Relaxed structures: CdPbO2

Biaxial strain was applied to a sheet of CdPbO2 in its plane. Positive strain is tensile. Only the atoms relaxed in the strained cells.

A sheet of CdPbO2, relaxed in PBEsol (GPAW):
4
Lattice="4.1775 0 0 0 4.1775 0 0 0 14.738" pbc="T T F"
Cd 2.089 2.089 6.52
O 2.089 0 7.124
O 0 2.089 7.124
Pb 0 0 8.208

A sheet of CdPbO2, -2% biaxial strain in its plane, relaxed in PBEsol (GPAW):
4
Lattice="4.0937 0 0 0 4.0937 0 0 0 14.738" pbc="T T F"
Cd 2.047 2.047 6.453
O 2.047 0 7.134
O 0 2.047 7.134
Pb 0 0 8.256

A sheet of CdPbO2, -1% biaxial strain in its plane, relaxed in PBEsol (GPAW):
4
Lattice="4.1354 0 0 0 4.1354 0 0 0 14.738" pbc="T T F"
Cd 2.068 2.068 6.486
O 2.068 0 7.128
O 0 2.068 7.128
Pb 0 0 8.233

A sheet of CdPbO2, +1% biaxial strain in its plane, relaxed in PBEsol (GPAW):
4
Lattice="4.219 0 0 0 4.219 0 0 0 14.738" pbc="T T F"
Cd 2.109 2.109 6.554
O 2.109 0 7.119
O 0 2.109 7.119
Pb 0 0 8.183

A sheet of CdPbO2, +2% biaxial strain in its plane, relaxed in PBEsol (GPAW):
4
Lattice="4.2608 0 0 0 4.2608 0 0 0 14.738" pbc="T T F"
Cd 2.13 2.13 6.587
O 2.13 0 7.116
O 0 2.13 7.116
Pb 0 0 8.158
